Computed properties of Sc4Rh3Cu (P4/mmm)

The starting structure is a calculated one from the Alexandria database (agm005938986).

r2SCAN: meta-GGA DFT (our DFT code), gave the structure
PBEsol: plane-wave DFT (our DFT code), relaxed for itself
SevenNet-l3i5: machine-learned potential, relaxed for itself

Computing times, on virtual CPUs of a shared AMD EPYC server
Method | k-points | One run
r2SCAN (our DFT code) | 12×12×3 | 49 s on 1 CPU
r2SCAN (VASP) | 12×12×3 | not given
PBEsol (our DFT code) | 12×12×3 | 33 s on 1 CPU
r2SCAN+SOC (our DFT code) | 12×12×3 | 71 s on 2 CPUs
HSE06 (our DFT code) | 11×11×3 | 34 s on 8 CPUs
SevenNet-l3i5 | n/a | under 1 s on 1 CPU
One run is the wall time to compute the 8-atom cell from scratch, at fixed geometry with those k-points, plus any analysis of its bands, orbitals and charges, which differs between methods.

The density of states is a broadened average over interpolated bands, and can be 20% or more from the value at the Fermi level itself.

Formation energy (eV/atom): r2SCAN gives −0.886, PBEsol gives −0.814, SevenNet-l3i5 gives −0.869
Volume per atom (Å³): r2SCAN gives 16.69, PBEsol gives 16.30, SevenNet-l3i5 gives 17.00
Bulk modulus (GPa): PBEsol gives 134, SevenNet-l3i5 gives 121
Density of states at E_F (states/eV per atom): r2SCAN gives 0.38, PBEsol gives 0.42
Shear modulus (GPa): PBEsol gives 57, SevenNet-l3i5 gives 31
Debye temperature from elasticity (K): PBEsol gives 375, SevenNet-l3i5 gives 280

It has no band gap in r2SCAN. It has none in HSE06 either.

At 0 K, PBEsol finds no imaginary vibration at the zone centre.

The crystal is tetragonal (P4/mmm). Its primitive cell in JSON:
{"lattice_angstrom": [[3.182, 0.0, 0.0], [0.0, 3.182, 0.0], [0.0, 0.0, 13.1853]], "species": ["Sc", "Sc", "Sc", "Sc", "Cu", "Rh", "Rh", "Rh"], "fractional": [[0.0, 0.0, 0.1237], [0.0, 0.0, 0.8763], [0.0, 0.0, 0.3715], [0.0, 0.0, 0.6285], [0.5, 0.5, 0.5], [0.5, 0.5, 0.0], [0.5, 0.5, 0.2485], [0.5, 0.5, 0.7515]]}